Relaxed structures: ScPd2Cu

The outermost plane of Cu on both faces of a (100) film of ScPd2Cu was replaced by Mn, Ag or Au. The film has 20 atoms in its cell. They relaxed, at the in-plane lattice that an earlier step gave it.

A (100) film of ScPd2Cu, about 10 Å thick ({110} on the underlying tetragonal axes), relaxed in PBEsol:
20
Lattice="7.3238 0 0 0 4.0248 0 0 0 21.0495" pbc="T T F"
Cu 0 2.012 6.534
Sc 3.662 2.012 6.526
Pd 1.767 0 6.589
Pd 5.557 0 6.589
Cu 3.662 0 8.445
Pd 1.852 2.012 8.515
Pd 5.472 2.012 8.515
Sc 0 0 8.561
Pd 1.86 0 10.525
Pd 5.463 0 10.525
Cu 0 2.012 10.525
Sc 3.662 2.012 10.525
Sc 0 0 12.488
Pd 1.852 2.012 12.534
Pd 5.472 2.012 12.534
Cu 3.662 0 12.605
Pd 1.767 0 14.46
Pd 5.557 0 14.46
Cu 0 2.012 14.516
Sc 3.662 2.012 14.523

A (100) film of ScPd2Cu, about 10 Å thick ({110} on the underlying tetragonal axes), relaxed in r2SCAN:
20
Lattice="7.3238 0 0 0 4.0248 0 0 0 21.0495" pbc="T T F"
Pd 1.767 0 6.515
Pd 5.557 0 6.515
Cu 0 2.012 6.46
Sc 3.662 2.012 6.466
Cu 3.662 0 8.411
Sc 0 0 8.524
Pd 1.851 2.012 8.482
Pd 5.473 2.012 8.482
Pd 1.852 0 10.525
Pd 5.472 0 10.525
Cu 0 2.012 10.525
Sc 3.662 2.012 10.525
Sc 0 0 12.526
Cu 3.662 0 12.639
Pd 1.851 2.012 12.567
Pd 5.473 2.012 12.567
Pd 1.767 0 14.534
Pd 5.557 0 14.534
Cu 0 2.012 14.59
Sc 3.662 2.012 14.584

A (100) film of ScPd2Cu, about 10 Å thick ({110} on the underlying tetragonal axes), with Mn for the outermost Cu, spin-polarized, relaxed in PBEsol:
20
Lattice="7.3238 0 0 0 4.0248 0 0 0 20.9975" pbc="T T F"
Mn 0 2.012 6.261
Pd 1.74 0 6.549
Pd 5.584 0 6.549
Sc 3.662 2.012 6.454
Cu 3.662 0 8.399
Pd 1.842 2.012 8.475
Pd 5.482 2.012 8.475
Sc 0 0 8.58
Pd 1.879 0 10.499
Pd 5.445 0 10.499
Cu 0 2.012 10.499
Sc 3.662 2.012 10.499
Sc 0 0 12.417
Pd 1.842 2.012 12.523
Pd 5.482 2.012 12.523
Cu 3.662 0 12.599
Pd 1.74 0 14.448
Pd 5.584 0 14.448
Sc 3.662 2.012 14.543
Mn 0 2.012 14.736

A (100) film of ScPd2Cu, about 10 Å thick ({110} on the underlying tetragonal axes), with Mn for the outermost Cu, spin-polarized, relaxed in r2SCAN:
20
Lattice="7.3238 0 0 0 4.0248 0 0 0 20.9975" pbc="T T F"
Mn 0 2.012 6.069
Sc 3.662 2.012 6.377
Pd 1.755 0 6.478
Pd 5.568 0 6.478
Cu 3.662 0 8.372
Pd 1.847 2.012 8.447
Pd 5.476 2.012 8.447
Sc 0 0 8.522
Pd 1.862 0 10.499
Pd 5.462 0 10.499
Cu 0 2.012 10.499
Sc 3.662 2.012 10.499
Sc 0 0 12.475
Cu 3.662 0 12.626
Pd 1.847 2.012 12.55
Pd 5.476 2.012 12.55
Pd 1.755 0 14.519
Pd 5.568 0 14.519
Sc 3.662 2.012 14.621
Mn 0 2.012 14.928

A (100) film of ScPd2Cu, about 10 Å thick ({110} on the underlying tetragonal axes), with Ag for the outermost Cu, relaxed in PBEsol:
20
Lattice="7.3238 0 0 0 4.0248 0 0 0 20.9975" pbc="T T F"
Ag 0 2.012 6.211
Sc 3.662 2.012 6.491
Pd 1.887 0 6.567
Pd 5.437 0 6.567
Sc 0 0 8.482
Cu 3.662 0 8.478
Pd 1.851 2.012 8.507
Pd 5.472 2.012 8.507
Pd 1.821 0 10.499
Pd 5.503 0 10.499
Cu 0 2.012 10.499
Sc 3.662 2.012 10.499
Sc 0 0 12.516
Cu 3.662 0 12.52
Pd 1.851 2.012 12.491
Pd 5.472 2.012 12.491
Pd 1.887 0 14.43
Pd 5.437 0 14.43
Sc 3.662 2.012 14.507
Ag 0 2.012 14.787

A (100) film of ScPd2Cu, about 10 Å thick ({110} on the underlying tetragonal axes), with Ag for the outermost Cu, relaxed in r2SCAN:
20
Lattice="7.3238 0 0 0 4.0248 0 0 0 20.9975" pbc="T T F"
Ag 0 2.012 6.095
Sc 3.662 2.012 6.431
Pd 1.885 0 6.495
Pd 5.438 0 6.495
Sc 0 0 8.445
Cu 3.662 0 8.441
Pd 1.851 2.012 8.476
Pd 5.473 2.012 8.476
Pd 1.815 0 10.499
Pd 5.509 0 10.499
Cu 0 2.012 10.499
Sc 3.662 2.012 10.499
Pd 1.851 2.012 12.522
Pd 5.473 2.012 12.522
Sc 0 0 12.552
Cu 3.662 0 12.557
Pd 1.885 0 14.502
Pd 5.438 0 14.502
Sc 3.662 2.012 14.567
Ag 0 2.012 14.903

A (100) film of ScPd2Cu, about 10 Å thick ({110} on the underlying tetragonal axes), with Au for the outermost Cu, relaxed in PBEsol:
20
Lattice="7.3238 0 0 0 4.0248 0 0 0 20.9975" pbc="T T F"
Au 0 2.012 6.316
Sc 3.662 2.012 6.466
Pd 1.909 0 6.554
Pd 5.415 0 6.554
Sc 0 0 8.447
Cu 3.662 0 8.478
Pd 1.876 2.012 8.517
Pd 5.448 2.012 8.517
Pd 1.804 0 10.499
Pd 5.52 0 10.499
Cu 0 2.012 10.499
Sc 3.662 2.012 10.499
Cu 3.662 0 12.519
Pd 1.876 2.012 12.48
Pd 5.448 2.012 12.48
Sc 0 0 12.55
Pd 1.909 0 14.443
Pd 5.415 0 14.443
Sc 3.662 2.012 14.532
Au 0 2.012 14.681

A (100) film of ScPd2Cu, about 10 Å thick ({110} on the underlying tetragonal axes), with Au for the outermost Cu, relaxed in r2SCAN:
20
Lattice="7.3238 0 0 0 4.0248 0 0 0 20.9975" pbc="T T F"
Au 0 2.012 6.224
Sc 3.662 2.012 6.408
Pd 1.917 0 6.48
Pd 5.407 0 6.48
Sc 0 0 8.404
Cu 3.662 0 8.443
Pd 1.877 2.012 8.489
Pd 5.447 2.012 8.489
Pd 1.794 0 10.499
Pd 5.53 0 10.499
Cu 0 2.012 10.499
Sc 3.662 2.012 10.499
Pd 1.877 2.012 12.508
Pd 5.447 2.012 12.508
Sc 0 0 12.594
Cu 3.662 0 12.555
Pd 1.917 0 14.518
Pd 5.407 0 14.518
Sc 3.662 2.012 14.59
Au 0 2.012 14.773
